B5PBi2Sb2 (Imm2)

This crystal was derived from B5PAs2Sb2 (Imm2; itself made from BAs by substitution) by replacing As by Bi.

r2SCAN: meta-GGA DFT (VASP), gave the structure
PET-OMAD-S: machine-learned potential, relaxed for itself

Computing times, on virtual CPUs of a shared Intel Xeon server
Method | k-points | One run
r2SCAN (VASP) | 9×9×9 | 3.8 min on 4 CPUs
MS2 (VASP) | 9×9×9 | 3.3 min on 4 CPUs
mBEEF (VASP) | 9×9×9 | 2.7 min on 6 CPUs
PET-OMAD-S | n/a | under 1 s on 1 CPU
One run is the wall time to compute the 10-atom cell from scratch, at fixed geometry with those k-points, plus any analysis of its bands, orbitals and charges, which differs between methods.

The formation energy's elemental references include orthorhombic P. The density of states is a broadened average over interpolated bands, and can be 20% or more from the value at the Fermi level itself.

The crystal is orthorhombic (Imm2). Its primitive cell in fractional coordinates:
a, b, c = 3.667, 3.671, 13.341 Å; α, β, γ = 97.91°, 82.1°, 90°
B 0.8425 0.6575 0.3149
B 0.2413 0.2587 0.5174
B 0.6621 0.8379 0.6758
B 0.0521 0.4479 0.8958
B 0.4519 0.0481 0.0961
P 0.2013 0.7987 0.5975
Bi 0.3973 0.6027 0.2054
Bi 0.6067 0.3933 0.7866
Sb 0.002 0.998 0.9959
Sb 0.7927 0.2073 0.4146

At 0 K, PET-OMAD-S finds no imaginary vibration in a supercell of 40 atoms. In r2SCAN it is unstable against its elements.

Property | Method and value
Formation energy (eV/atom) | r2SCAN gives 0.461, PET-OMAD-S gives 0.479
Volume per atom (Å³) | r2SCAN gives 17.61, PET-OMAD-S gives 17.22
Bulk modulus (GPa) | PET-OMAD-S gives 98
Density of states at E_F (states/eV per atom) | r2SCAN gives 0.02

It has no band gap in r2SCAN. Local-orbital BLYP in the program SIESTA disagrees on the volume per atom, giving 19.20 Å³.